Relaxed structures: Ni3C

In Ni3C, one C atom in 8 was replaced by O, S or Br. All runs used one cell of 32 atoms, in which the atoms and the lattice relaxed.

Ni3C (R-3c), relaxed in N12 (VASP):
{"group": "R-3c", "cell": {"a": 4.523, "c": 12.8}, "sites": [["C", "6b", 0, 0, 0], ["Ni", "18e", 0, 0.3277, 0.75]]}

O substituting for C in Ni3C (R-3c), 1 in 8, relaxed in r2SCAN (our DFT code):
{"group": "R-3", "cell": {"a": 9.129, "c": 12.822}, "sites": [["C", "3a", 0, 0, 0], ["C", "9d", 0, 0.5, 0.5], ["C", "9e", 0, 0.5, 0], ["Ni", "18f", 0.0001, 0.8253, 0.416], ["Ni", "18f", 0.0002, 0.663, 0.2499], ["Ni", "18f", 0.0021, 0.8335, 0.0836], ["Ni", "18f", 0.0022, 0.8386, 0.7487], ["O", "3b", 0, 0, 0.5]]}

O substituting for C in Ni3C (R-3c), 1 in 8, relaxed in PBEsol (our DFT code):
{"group": "R-3", "cell": {"a": 9.087, "c": 12.802}, "sites": [["C", "3a", 0, 0, 0], ["C", "9d", 0, 0.5, 0.5], ["C", "9e", 0, 0.5, 0], ["Ni", "18f", 0.0002, 0.1748, 0.5839], ["Ni", "18f", 0.0003, 0.6628, 0.2497], ["Ni", "18f", 0.0025, 0.8337, 0.0837], ["Ni", "18f", 0.0027, 0.839, 0.7483], ["O", "3b", 0, 0, 0.5]]}

O substituting for C in Ni3C (R-3c), 1 in 8, relaxed in N12 (VASP):
{"group": "R-3", "cell": {"a": 9.075, "c": 12.813}, "sites": [["C", "3a", 0, 0, 0], ["C", "9d", 0, 0.5, 0.5], ["C", "9e", 0, 0.5, 0], ["Ni", "18f", 0.0001, 0.8257, 0.416], ["Ni", "18f", 0.0004, 0.3367, 0.7498], ["Ni", "18f", 0.0021, 0.8338, 0.0837], ["Ni", "18f", 0.0022, 0.838, 0.7487], ["O", "3b", 0, 0, 0.5]]}

O substituting for C in Ni3C (R-3c), 1 in 8, relaxed in r2SCAN+rVV10 (our DFT code):
{"group": "R-3", "cell": {"a": 9.1, "c": 12.773}, "sites": [["C", "3a", 0, 0, 0], ["C", "9d", 0, 0.5, 0.5], ["C", "9e", 0, 0.5, 0], ["Ni", "18f", 0.0002, 0.6623, 0.2499], ["Ni", "18f", 0.0005, 0.1753, 0.5838], ["Ni", "18f", 0.0023, 0.8392, 0.7486], ["Ni", "18f", 0.0028, 0.8336, 0.0837], ["O", "3b", 0, 0, 0.5]]}

S substituting for C in Ni3C (R-3c), 1 in 8, relaxed in r2SCAN (our DFT code):
{"group": "R-3", "cell": {"a": 9.242, "c": 12.846}, "sites": [["C", "3a", 0, 0, 0], ["C", "9d", 0, 0.5, 0.5], ["C", "9e", 0, 0.5, 0], ["Ni", "18f", 0.0011, 0.6693, 0.5819], ["Ni", "18f", 0.0013, 0.1651, 0.9158], ["Ni", "18f", 0.0019, 0.837, 0.7486], ["Ni", "18f", 0.0101, 0.1917, 0.5878], ["S", "3b", 0, 0, 0.5]]}

S substituting for C in Ni3C (R-3c), 1 in 8, relaxed in PBEsol (our DFT code):
{"group": "R-3", "cell": {"a": 9.201, "c": 12.811}, "sites": [["C", "3a", 0, 0, 0], ["C", "9d", 0, 0.5, 0.5], ["C", "9e", 0, 0.5, 0], ["Ni", "18f", 0.0008, 0.1649, 0.9157], ["Ni", "18f", 0.0015, 0.6699, 0.5818], ["Ni", "18f", 0.0021, 0.8375, 0.7484], ["Ni", "18f", 0.0099, 0.1917, 0.5876], ["S", "3b", 0, 0, 0.5]]}

S substituting for C in Ni3C (R-3c), 1 in 8, relaxed in N12 (VASP):
{"group": "R-3", "cell": {"a": 9.182, "c": 12.83}, "sites": [["C", "3a", 0, 0, 0], ["C", "9d", 0, 0.5, 0.5], ["C", "9e", 0, 0.5, 0], ["Ni", "18f", 0.0005, 0.6694, 0.5814], ["Ni", "18f", 0.0016, 0.1652, 0.9159], ["Ni", "18f", 0.0022, 0.837, 0.7485], ["Ni", "18f", 0.0097, 0.1911, 0.5879], ["S", "3b", 0, 0, 0.5]]}

S substituting for C in Ni3C (R-3c), 1 in 8, relaxed in r2SCAN+rVV10 (our DFT code):
{"group": "R-3", "cell": {"a": 9.215, "c": 12.79}, "sites": [["C", "3a", 0, 0, 0], ["C", "9d", 0, 0.5, 0.5], ["C", "9e", 0, 0.5, 0], ["Ni", "18f", 0.0006, 0.1649, 0.9157], ["Ni", "18f", 0.0014, 0.6647, 0.2487], ["Ni", "18f", 0.0018, 0.8377, 0.7485], ["Ni", "18f", 0.0106, 0.1923, 0.5876], ["S", "3b", 0, 0, 0.5]]}

Br substituting for C in Ni3C (R-3c), 1 in 8, relaxed in r2SCAN (our DFT code):
{"group": "R-3", "cell": {"a": 9.35, "c": 12.843}, "sites": [["Br", "3b", 0, 0, 0.5], ["C", "3a", 0, 0, 0], ["C", "9d", 0, 0.5, 0.5], ["C", "9e", 0, 0.5, 0], ["Ni", "18f", 0.0001, 0.1639, 0.2511], ["Ni", "18f", 0.0003, 0.67, 0.5794], ["Ni", "18f", 0.0057, 0.1646, 0.9154], ["Ni", "18f", 0.0181, 0.2097, 0.5937]]}

Br substituting for C in Ni3C (R-3c), 1 in 8, relaxed in PBEsol (our DFT code):
{"group": "R-3", "cell": {"a": 9.303, "c": 12.807}, "sites": [["Br", "3b", 0, 0, 0.5], ["C", "3a", 0, 0, 0], ["C", "9d", 0, 0.5, 0.5], ["C", "9e", 0, 0.5, 0], ["Ni", "18f", 0.0005, 0.837, 0.7485], ["Ni", "18f", 0.0007, 0.6707, 0.5794], ["Ni", "18f", 0.0051, 0.1643, 0.9153], ["Ni", "18f", 0.0171, 0.2088, 0.5928]]}

Br substituting for C in Ni3C (R-3c), 1 in 8, relaxed in N12 (VASP):
{"group": "R-3", "cell": {"a": 9.281, "c": 12.843}, "sites": [["Br", "3b", 0, 0, 0.5], ["C", "3a", 0, 0, 0], ["C", "9d", 0, 0.5, 0.5], ["C", "9e", 0, 0.5, 0], ["Ni", "18f", 0.0003, 0.836, 0.7491], ["Ni", "18f", 0.0009, 0.33, 0.4209], ["Ni", "18f", 0.0062, 0.1651, 0.9159], ["Ni", "18f", 0.0172, 0.2076, 0.5934]]}

Br substituting for C in Ni3C (R-3c), 1 in 8, relaxed in r2SCAN+rVV10 (our DFT code):
{"group": "R-3", "cell": {"a": 9.322, "c": 12.782}, "sites": [["Br", "3b", 0, 0, 0.5], ["C", "3a", 0, 0, 0], ["C", "9d", 0, 0.5, 0.5], ["C", "9e", 0, 0.5, 0], ["Ni", "18f", 0.0003, 0.1632, 0.2512], ["Ni", "18f", 0.0014, 0.6707, 0.5796], ["Ni", "18f", 0.0049, 0.1643, 0.9152], ["Ni", "18f", 0.0184, 0.2099, 0.5933]]}
